Relaxed structures: TiO2

In TiO2, a fraction x of the Ti atoms was replaced by Ge. Every composition used one cell of 9 atoms with 3 of these sites, and the atoms and the lattice relaxed.

TiO2 (P6222), relaxed in revPBE (GPAW):
{"group": "P6_222", "cell": {"a": 5.789, "c": 6.357}, "sites": [["O", "6j", 0.2131, 0.4262, 0.5], ["Ti", "3c", 0, 0.5, "2/3"]]}

Ti2GeO6 (C222), relaxed in PBEsol (VASP):
{"group": "C222", "cell": {"a": 5.659, "b": 9.686, "c": 6.174}, "sites": [["Ge", "2c", 0, 0.5, 0.5], ["O", "4g", 0, 0.2097, 0], ["O", "8l", 0.1797, 0.3972, 0.663], ["Ti", "4k", 0.25, 0.25, 0.8295]]}

Ti2GeO6 (C222), relaxed in revPBE (GPAW):
{"group": "C222", "cell": {"a": 5.74, "b": 9.844, "c": 6.262}, "sites": [["Ge", "2c", 0, 0.5, 0.5], ["O", "4g", 0, 0.2114, 0], ["O", "8l", 0.1815, 0.3972, 0.6635], ["Ti", "4k", 0.25, 0.25, 0.8296]]}

TiGe2O6 (C222), unstable to distortion according to a learned potential, relaxed in PBEsol (VASP):
{"group": "C222", "cell": {"a": 5.412, "b": 9.735, "c": 6.045}, "sites": [["Ge", "4k", 0.25, 0.25, 0.3393], ["O", "4h", 0, 0.1973, 0.5], ["O", "8l", 0.1871, 0.3918, 0.1735], ["Ti", "2b", 0, 0.5, 0]]}

GeO2 (P6222), unstable to distortion according to a learned potential, relaxed in PBEsol (VASP):
{"group": "P6_222", "cell": {"a": 5.38, "c": 5.897}, "sites": [["Ge", "3c", 0, 0.5, "2/3"], ["O", "6j", 0.1976, 0.3951, 0.5]]}

GeO2 (P6222), unstable to distortion according to a learned potential, relaxed in revPBE (GPAW):
{"group": "P6_222", "cell": {"a": 5.485, "c": 5.997}, "sites": [["Ge", "3c", 0, 0.5, "2/3"], ["O", "6j", 0.1957, 0.3914, 0.5]]}
